Relaxed structures: BaMg2AgGe

One point defect at a time was put into BaMg2AgGe: Ge vacancy; Ge-on-Ag antisite. The perfect cell has 25 atoms. Its lattice was held, and the atoms relaxed.

BaMg2AgGe (I4mm), relaxed in r2SCAN (VASP):
{"group": "I4mm", "cell": {"a": 4.587, "c": 12.121}, "sites": [["Ag", "2a", 0, 0, 0.6177], ["Ba", "2a", 0, 0, 0.0004], ["Ge", "2a", 0, 0, 0.3911], ["Mg", "4b", 0, 0.5, 0.2619]]}

BaMg2AgGe (I4mm), relaxed in PBEsol (VASP):
{"group": "I4mm", "cell": {"a": 4.56, "c": 11.922}, "sites": [["Ag", "2a", 0, 0, 0.6175], ["Ba", "2a", 0, 0, 0.9994], ["Ge", "2a", 0, 0, 0.3943], ["Mg", "4b", 0, 0.5, 0.2609]]}

A neutral Ge vacancy in BaMg2AgGe (I4mm), 25-atom cell, relaxed in r2SCAN (VASP):
{"group": "I4", "cell": {"a": 10.256, "c": 12.121}, "sites": [["Ag", "2a", 0, 0, 0.6361], ["Ag", "8c", 0.0991, 0.6992, 0.1187], ["Ba", "2a", 0, 0, 0.0024], ["Ba", "8c", 0.0969, 0.7007, 0.5003], ["Ge", "8c", 0.1032, 0.6995, 0.8936], ["Mg", "4b", 0, 0.5, 0.2611], ["Mg", "8c", 0.1001, 0.2048, 0.7636], ["Mg", "8c", 0.1026, 0.2047, 0.2513]]}

A neutral Ge vacancy in BaMg2AgGe (I4mm), 25-atom cell, relaxed in PBEsol (VASP):
{"group": "I4", "cell": {"a": 10.196, "c": 11.922}, "sites": [["Ag", "2a", 0, 0, 0.6305], ["Ag", "8c", 0.099, 0.6993, 0.1187], ["Ba", "2a", 0, 0, 0.0015], ["Ba", "8c", 0.0971, 0.7007, 0.4998], ["Ge", "8c", 0.1027, 0.6998, 0.8963], ["Mg", "4b", 0, 0.5, 0.2605], ["Mg", "8c", 0.0999, 0.204, 0.7624], ["Mg", "8c", 0.1019, 0.2029, 0.2521]]}

A neutral Ge-on-Ag antisite in BaMg2AgGe (I4mm), 25-atom cell, relaxed in r2SCAN (VASP):
{"group": "I4", "cell": {"a": 10.256, "c": 12.121}, "sites": [["Ag", "8c", 0.0964, 0.7032, 0.7174], ["Ba", "2a", 0, 0, 0.5978], ["Ba", "8c", 0.099, 0.7005, 0.1019], ["Ge", "2a", 0, 0, 0.2214], ["Ge", "2a", 0, 0, 0.9985], ["Ge", "8c", 0.1007, 0.6997, 0.4895], ["Mg", "4b", 0, 0.5, 0.3614], ["Mg", "8c", 0.0997, 0.2007, 0.3591], ["Mg", "8c", 0.1004, 0.1987, 0.8632]]}

A neutral Ge-on-Ag antisite in BaMg2AgGe (I4mm), 25-atom cell, relaxed in PBEsol (VASP):
{"group": "I4", "cell": {"a": 10.196, "c": 11.922}, "sites": [["Ag", "8c", 0.0971, 0.7027, 0.7172], ["Ba", "2a", 0, 0, 0.5979], ["Ba", "8c", 0.099, 0.7007, 0.1008], ["Ge", "2a", 0, 0, 0.2201], ["Ge", "2a", 0, 0, 0.9998], ["Ge", "8c", 0.1004, 0.6998, 0.4932], ["Mg", "4b", 0, 0.5, 0.3605], ["Mg", "8c", 0.1001, 0.2012, 0.3587], ["Mg", "8c", 0.1004, 0.1993, 0.8617]]}
